Relaxed structures: BeIBr

Biaxial strain was applied to BeIBr in the (001) plane. Positive strain is tensile. Indices refer to the conventional cell of the ordered crystal (Ima2). The atoms and the rest of the lattice relaxed, so that the only stress is the imposed one.

BeIBr (Ima2), relaxed in r2SCAN+D3(BJ):
{"group": "Ima2", "cell": {"a": 5.758, "b": 5.949, "c": 10.874}, "sites": [["Be", "4a", 0, 0, 0.2456], ["Br", "4b", 0.25, 0.1923, 0.1359], ["I", "4b", 0.25, 0.7365, 0.8684]]}

BeIBr (Ima2), -1.2% biaxial strain in the (001) plane, relaxed in r2SCAN+D3(BJ):
{"group": "Ima2", "cell": {"a": 5.689, "b": 5.878, "c": 10.991}, "sites": [["Be", "4a", 0, 0, 0.2456], ["Br", "4b", 0.25, 0.1953, 0.1361], ["I", "4b", 0.25, 0.739, 0.8683]]}

BeIBr (Ima2), -1.2% biaxial strain in the (001) plane, relaxed in PBE+D3(BJ):
{"group": "Ima2", "cell": {"a": 5.653, "b": 5.807, "c": 10.952}, "sites": [["Be", "4a", 0, 0, 0.2456], ["Br", "4b", 0.25, 0.1993, 0.1354], ["I", "4b", 0.25, 0.7411, 0.8691]]}

BeIBr (Ima2), -2.4% biaxial strain in the (001) plane, relaxed in r2SCAN+D3(BJ):
{"group": "Ima2", "cell": {"a": 5.62, "b": 5.806, "c": 11.106}, "sites": [["Be", "4a", 0, 0, 0.2455], ["Br", "4b", 0.25, 0.1984, 0.1362], ["I", "4b", 0.25, 0.7414, 0.8683]]}

BeIBr (Ima2), -2.4% biaxial strain in the (001) plane, relaxed in PBE+D3(BJ):
{"group": "Ima2", "cell": {"a": 5.584, "b": 5.737, "c": 11.064}, "sites": [["Be", "4a", 0, 0, 0.2455], ["Br", "4b", 0.25, 0.2025, 0.1355], ["I", "4b", 0.25, 0.7435, 0.8691]]}

BeIBr (Ima2), -3.6% biaxial strain in the (001) plane, relaxed in r2SCAN+D3(BJ):
{"group": "Ima2", "cell": {"a": 5.551, "b": 5.735, "c": 11.216}, "sites": [["Be", "4a", 0, 0, 0.2454], ["Br", "4b", 0.25, 0.2018, 0.1363], ["I", "4b", 0.25, 0.7437, 0.8684]]}

BeIBr (Ima2), -3.6% biaxial strain in the (001) plane, relaxed in PBE+D3(BJ):
{"group": "Ima2", "cell": {"a": 5.515, "b": 5.666, "c": 11.174}, "sites": [["Be", "4a", 0, 0, 0.2454], ["Br", "4b", 0.25, 0.2059, 0.1355], ["I", "4b", 0.25, 0.7458, 0.8691]]}

BeIBr (Ima2), -3.6% biaxial strain in the (001) plane, other dimensions held, relaxed in r2SCAN+D3(BJ):
{"group": "Ima2", "cell": {"a": 5.551, "b": 5.735, "c": 10.874}, "sites": [["Be", "4a", 0, 0, 0.2452], ["Br", "4b", 0.25, 0.2038, 0.1339], ["I", "4b", 0.25, 0.7441, 0.871]]}

BeIBr (Ima2), -3.6% biaxial strain in the (001) plane, other dimensions held, relaxed in PBE+D3(BJ):
{"group": "Ima2", "cell": {"a": 5.515, "b": 5.666, "c": 10.834}, "sites": [["Be", "4a", 0, 0, 0.2451], ["Br", "4b", 0.25, 0.2079, 0.1331], ["I", "4b", 0.25, 0.7463, 0.8718]]}
